Computed properties of InGa3BAs5 (Cm)

This crystal was built from InGa4As5 (Imm2; itself made from GaAs by substitution) by replacing 25% of the Ga by B in an ordered pattern.

Our DFT code relaxed the cell in r2SCAN, with our DFT code's soft PAW datasets, plane waves to 500 eV, Gaussian smearing of 0.1 eV. That geometry also served for the hybrid HSE06 (VASP). A copy was also relaxed with PBEsol (our DFT code).

Computing times, on virtual CPUs of a shared AMD EPYC server
Method | k-points | One run
r2SCAN (our DFT code) | 8×8×8 | 4.1 min on 2 CPUs
PBEsol (our DFT code) | 8×8×8 | 2.3 min on 2 CPUs
r2SCAN+D3(BJ)-ATM (our DFT code) | 8×8×8 | 2.1 min on 2 CPUs
HISS+SOC (our DFT code) | 5×5×5 | 4.9 min on 16 CPUs
HSE06 (VASP) | 5×5×5 | not given
One run is the wall time to compute the 10-atom cell from scratch, at fixed geometry with those k-points, plus any analysis of its bands, orbitals and charges, which differs between methods.

The crystal is monoclinic (Cm). Its primitive cell in JSON:
{"lattice_angstrom": [[-3.9219, 0.0, 0.0], [0.0, 0.002, -5.634], [1.9609, -9.8363, -2.8135]], "species": ["B", "Ga", "Ga", "Ga", "As", "As", "As", "As", "As", "In"], "fractional": [[0.1033, 0.9114, 0.2067], [0.6955, 0.308, 0.3911], [0.2918, 0.7032, 0.5837], [0.9027, 0.0908, 0.8054], [0.6064, 0.7045, 0.2129], [0.188, 0.0527, 0.376], [0.8001, 0.4406, 0.6001], [0.3933, 0.8499, 0.7865], [0.0124, 0.1919, 0.0248], [0.5064, 0.497, 0.0129]]}

Method | Band gap (eV) | Formation energy (eV/atom) | Volume per atom (Å³) | Harmonic-mean electron mass (m_e)
r2SCAN | 0.59 | −0.267 | 21.74 | 0.076
HSE06 | 1.02 | n/a | n/a | n/a
PBEsol | 0.24 | −0.137 | 21.54 | n/a

In r2SCAN the gap is direct; the valence edge is mainly As p.

At 0 K, r2SCAN finds no imaginary vibration at the zone centre. Its r2SCAN energy of mixing from InGa4As5 and InB4As5 in the Imm2 structure is +50 meV/atom.